Relaxed structures: Th2CeO6

Films of Th2CeO6 with (001) faces were cut to different thicknesses. Each has the bulk's composition, and bare surfaces. Indices refer to the conventional cell of the ordered crystal (Immm). On the cubic axes of the simpler crystal in which Ce and Th aren't told apart, (001) is of the type {110}. The in-plane lattice was held at the bulk's, and all atoms relaxed.

Th2CeO6 (Immm), relaxed in r2SCAN:
{"group": "Immm", "cell": {"a": 3.928, "b": 5.549, "c": 11.764}, "sites": [["Ce", "2b", 0, 0.5, 0.5], ["O", "4g", 0, 0.2454, 0], ["O", "8l", 0, 0.2523, 0.3354], ["Th", "4j", 0, 0.5, 0.1656]]}

Th2CeO6 (Immm), relaxed in r2SCAN+D4:
{"group": "Immm", "cell": {"a": 3.92, "b": 5.538, "c": 11.741}, "sites": [["Ce", "2b", 0, 0.5, 0.5], ["O", "4g", 0, 0.2453, 0], ["O", "8l", 0, 0.2523, 0.3354], ["Th", "4j", 0, 0.5, 0.1656]]}

The (001) surface of Th2CeO6 (Immm), 5.8 Å film, relaxed in r2SCAN:
9
Lattice="3.9299 0 0 0 5.5444 0 0 0 16.8679" pbc="T T F"
Th 1.965 0 6.612
O 0 1.321 6.57
O 0 4.223 6.57
O 1.965 1.37 8.434
Ce 0 2.772 8.434
O 1.965 4.175 8.434
Th 1.965 0 10.256
O 0 1.321 10.298
O 0 4.223 10.298

The (001) surface of Th2CeO6 (Immm), 5.8 Å film, relaxed in PBEsol:
9
Lattice="3.8974 0 0 0 5.5061 0 0 0 16.8679" pbc="T T F"
Th 1.949 0 6.622
O 0 1.312 6.58
O 0 4.194 6.58
O 1.949 1.363 8.434
Ce 0 2.753 8.434
O 1.949 4.143 8.434
Th 1.949 0 10.246
O 0 1.312 10.288
O 0 4.194 10.288

The (001) surface of Th2CeO6 (Immm), 5.8 Å film, relaxed in r2SCAN+D4:
9
Lattice="3.9177 0 0 0 5.5384 0 0 0 16.8679" pbc="T T F"
Th 1.959 0 6.61
O 0 1.321 6.568
O 0 4.217 6.568
O 1.959 1.369 8.434
Ce 0 2.769 8.434
O 1.959 4.17 8.434
Th 1.959 0 10.258
O 0 1.321 10.3
O 0 4.217 10.3

The (001) surface of Th2CeO6 (Immm), 11.7 Å film, relaxed in r2SCAN:
18
Lattice="3.9299 0 0 0 5.5444 0 0 0 22.7051" pbc="T T F"
O 0 1.328 6.533
O 0 4.216 6.533
Th 1.965 0 6.635
Ce 0 2.772 8.3
O 1.965 1.394 8.402
O 1.965 4.151 8.402
O 0 1.394 10.342
O 0 4.15 10.342
Th 1.965 0 10.416
Th 0 2.772 12.289
O 1.965 1.378 12.363
O 1.965 4.166 12.363
O 0 1.379 14.303
O 0 4.166 14.303
Ce 1.965 0 14.405
Th 0 2.772 16.07
O 1.965 1.444 16.172
O 1.965 4.101 16.172

The (001) surface of Th2CeO6 (Immm), 11.7 Å film, relaxed in PBEsol:
18
Lattice="3.8974 0 0 0 5.5061 0 0 0 22.7051" pbc="T T F"
O 0 1.318 6.566
O 0 4.188 6.566
Th 1.949 0 6.666
Ce 0 2.753 8.33
O 1.949 1.385 8.427
O 1.949 4.121 8.427
O 0 1.385 10.349
O 0 4.121 10.349
Th 1.949 0 10.42
Th 0 2.753 12.285
O 1.949 1.368 12.356
O 1.949 4.138 12.356
O 0 1.368 14.278
O 0 4.138 14.278
Ce 1.949 0 14.375
Th 0 2.753 16.039
O 1.949 1.435 16.139
O 1.949 4.071 16.139

The (001) surface of Th2CeO6 (Immm), 11.7 Å film, relaxed in r2SCAN+D4:
18
Lattice="3.9177 0 0 0 5.5384 0 0 0 22.7051" pbc="T T F"
O 0 1.329 6.535
O 0 4.21 6.535
Th 1.959 0 6.636
Ce 0 2.769 8.306
O 1.959 1.392 8.406
O 1.959 4.146 8.406
O 0 1.394 10.342
O 0 4.145 10.342
Th 1.959 0 10.416
Th 0 2.769 12.289
O 1.959 1.375 12.363
O 1.959 4.163 12.363
O 0 1.377 14.299
O 0 4.162 14.299
Ce 1.959 0 14.399
Th 0 2.769 16.069
O 1.959 1.441 16.17
O 1.959 4.098 16.17

The (001) surface of Th2CeO6 (Immm), 17.5 Å film, relaxed in r2SCAN:
27
Lattice="3.9299 0 0 0 5.5444 0 0 0 28.5422" pbc="T T F"
O 0 1.328 6.511
O 0 4.216 6.511
Th 1.965 0 6.607
Ce 0 2.772 8.286
O 1.965 1.393 8.377
O 1.965 4.152 8.377
O 0 1.395 10.322
O 0 4.15 10.322
Th 1.965 0 10.374
O 1.965 1.374 12.337
Th 0 2.772 12.309
O 1.965 4.171 12.337
Ce 1.965 0 14.271
O 0 1.36 14.271
O 0 4.185 14.271
O 1.965 1.374 16.205
Th 0 2.772 16.233
O 1.965 4.171 16.205
Th 1.965 0 18.168
O 0 1.395 18.22
O 0 4.15 18.22
O 1.965 1.393 20.165
O 1.965 4.152 20.165
Ce 0 2.772 20.256
Th 1.965 0 21.935
O 0 1.328 22.031
O 0 4.216 22.031

The (001) surface of Th2CeO6 (Immm), 17.5 Å film, relaxed in PBEsol:
27
Lattice="3.8974 0 0 0 5.5061 0 0 0 28.5422" pbc="T T F"
O 0 1.318 6.567
O 0 4.188 6.567
Th 1.949 0 6.661
Ce 0 2.753 8.337
O 1.949 1.384 8.425
O 1.949 4.122 8.425
Th 1.949 0 10.402
O 0 1.386 10.353
O 0 4.12 10.353
Th 0 2.753 12.325
O 1.949 1.365 12.351
O 1.949 4.141 12.351
Ce 1.949 0 14.271
O 0 1.351 14.271
O 0 4.155 14.271
O 1.949 1.365 16.191
Th 0 2.753 16.218
O 1.949 4.141 16.191
Th 1.949 0 18.14
O 0 1.386 18.19
O 0 4.12 18.19
O 1.949 1.384 20.117
O 1.949 4.122 20.117
Ce 0 2.753 20.205
Th 1.949 0 21.881
O 0 1.318 21.976
O 0 4.188 21.976

The (001) surface of Th2CeO6 (Immm), 17.5 Å film, relaxed in r2SCAN+D4:
27
Lattice="3.9177 0 0 0 5.5384 0 0 0 28.5422" pbc="T T F"
O 0 1.328 6.518
O 0 4.21 6.518
Th 1.959 0 6.613
Ce 0 2.769 8.296
O 1.959 1.392 8.386
O 1.959 4.147 8.386
O 0 1.394 10.327
O 0 4.144 10.327
Th 1.959 0 10.379
O 1.959 1.372 12.34
Th 0 2.769 12.312
O 1.959 4.167 12.34
Ce 1.959 0 14.271
O 0 1.358 14.271
O 0 4.181 14.271
O 1.959 1.372 16.202
Th 0 2.769 16.23
O 1.959 4.167 16.202
Th 1.959 0 18.163
O 0 1.394 18.215
O 0 4.144 18.215
O 1.959 1.392 20.156
Ce 0 2.769 20.246
O 1.959 4.147 20.156
Th 1.959 0 21.929
O 0 1.328 22.025
O 0 4.21 22.025
